Relaxed structures: MoRh3

In MoRh3, every Mo atom was replaced by Ru, W or Re. Each began in the structure of MoRh3, and the atoms and the lattice relaxed within its symmetry.

RuRh3 (P63/mmc), relaxed in PBE (VASP):
{"group": "P6_3/mmc", "cell": {"a": 5.446, "c": 4.356}, "sites": [["Rh", "6h", 0.1672, 0.3344, 0.75], ["Ru", "2c", "1/3", "2/3", 0.25]]}

WRh3 (P63/mmc), relaxed in PBE (VASP):
{"group": "P6_3/mmc", "cell": {"a": 5.505, "c": 4.375}, "sites": [["Rh", "6h", 0.1669, 0.3338, 0.75], ["W", "2c", "1/3", "2/3", 0.25]]}

ReRh3 (P63/mmc), relaxed in PBE (VASP):
{"group": "P6_3/mmc", "cell": {"a": 5.482, "c": 4.349}, "sites": [["Re", "2c", "1/3", "2/3", 0.25], ["Rh", "6h", 0.1686, 0.3372, 0.75]]}
